Relaxed structures: Al

One point defect at a time was put into pure Al: Al vacancy; Al interstitial; O interstitial. The perfect cell has 27 atoms. Its lattice was held, and the atoms relaxed.

A neutral Al interstitial in Al (Fm-3m), 27-atom cell, relaxed in PBE (GPAW):
{"group": "I4/mmm", "cell": {"a": 8.575, "c": 12.127}, "sites": [["Al", "4e", 0, 0, 0.0965], ["Al", "4e", 0, 0, 0.3262], ["Al", "8h", 0.1609, 0.1609, 0.5], ["Al", "8i", 0, 0.3238, 0], ["Al", "16m", 0.1888, 0.1888, 0.167], ["Al", "16n", 0, 0.337, 0.3361]]}
